Crystal record: NaV4Cr3O12 (P1)

The starting structure is that of NaV4Mn3O12 (R-3), with Mn replaced by Cr.

VASP relaxed the atoms and the lattice in PBE+U, with PBE PAW potentials (O, Na_pv, V_pv, Cr_pv), a 520 eV cutoff, Gaussian smearing of 0.05 eV, U = 3.25 eV on V d, U = 3.7 eV on Cr d and 4×4×4 k-points along the computed cell's own vectors. r2SCAN was run once at that geometry, with no U, from the same starting spins. Its potential for Cr has the 3p shell in the core. The spins are collinear and spin–orbit coupling is left out, so no moment has an orbital part. An atom's moment is the part within a sphere round it, so the atoms' moments needn't add up to the cell's. In a test, such moments on V to Ni lay typically 0.2 to 0.4 μB from measured ordered moments. In a test, a search of spin orders like the one below ended with antiparallel spins for three in four known antiferromagnets, and with parallel ones for seven in eight ferromagnets.

Computing times, on virtual CPUs of a shared Intel Xeon server
Method | k-points | Work | Runs | Total CPU time
PBE+U (VASP) | 4×4×4 | 1 cell of 20 atoms, relaxed | 31 | 30 h
r2SCAN (VASP) | 4×4×4 | 1 cell of 20 atoms, fixed geometry | 1 | 88 min
A total includes any relaxation, mostly from another method's geometry, and further runs for band edges, spin states, other properties or references, whose cells and meshes can differ.

The PBE+U formation energy is against the pure elements, each relaxed by the same method but with no U on V or Cr. It includes the fitted corrections of Wang et al. (2021) that the Materials Project uses: −0.687 eV for each O, −1.700 eV for each V and −1.999 eV for each Cr. In a test on known compounds, such values lay typically 0.05 eV per atom from measured enthalpies, and over 0.18 in one case of ten. It doesn't show whether the crystal is stable against other compounds.

The crystal is triclinic (P1). Its 20-atom cell in fractional coordinates:
a, b, c = 6.535, 6.532, 6.38 Å; α, β, γ = 109.81°, 109.3°, 109.46°
O 0.3034 0.4795 0.1845
O 0.3039 0.1159 0.8169
O 0.686 0.8659 0.1714
O 0.6918 0.5071 0.8045
O 0.2187 0.3363 0.5547
O 0.8224 0.3098 0.115
O 0.182 0.6953 0.9002
O 0.802 0.6829 0.493
O 0.4941 0.1855 0.2967
O 0.1124 0.8235 0.3076
O 0.8815 0.1762 0.6898
O 0.506 0.8166 0.7014
Na 0.9973 0.9931 0.9945
V 0.5022 0.5048 0.4948
V 0.9947 0.4955 0.998
V 0.501 0.9993 0.0031
V 0.9945 0.9917 0.4974
Cr 0.4762 0.4835 0.9633
Cr 0.0035 0.5023 0.5091
Cr 0.4974 0 0.498

Spin moments in μB, in the same order of atoms:
PBE+U: −0.05 −0.03 −0.02 −0.05 −0.09 −0.07 −0.06 −0.06 −0.06 −0.06 −0.05 −0.06 0.00 1.13 1.14 1.14 1.14 3.09 3.67 3.68
r2SCAN: −0.06 −0.04 −0.04 −0.06 −0.09 −0.08 −0.06 −0.08 −0.07 −0.07 −0.07 −0.07 0.00 1.27 1.27 1.25 1.28 3.09 3.48 3.48

Property | Method and value
Net spin moment of the 20-atom cell | PBE+U gives 15.00 μB, r2SCAN gives 15.00 μB
Formation energy | PBE+U gives −2.290 eV/atom
Volume | PBE+U gives 10.46 Å³ per atom

In PBE+U the state given has parallel spins, and a gap at the computed k-points. Its spins started with sizes of 3 μB on V and 4 μB on Cr. The crystal was first relaxed from a start with parallel spins, and two other patterns of signs were then tried at that geometry. The first state was taken further. The nearest other had antiparallel spins that don't cancel, with a net moment of 3.49 μB for this cell, and lay 14 meV per atom of Cr or V above it. An order that wasn't tried may lie lower. While the symmetry was kept, the lowest of these states had partly filled d levels and no gap. So it was relaxed again with no symmetry, which lets the d orbitals fill otherwise. That lowered it by 17 meV per atom, and gave the structure and values here. The orders weren't compared again. Any distortions of under 0.02 Å were then averaged out. The crystal started in the space group R-3 and ended in P1. That change may belong to this one state at 0 K, and need not be seen in a sample.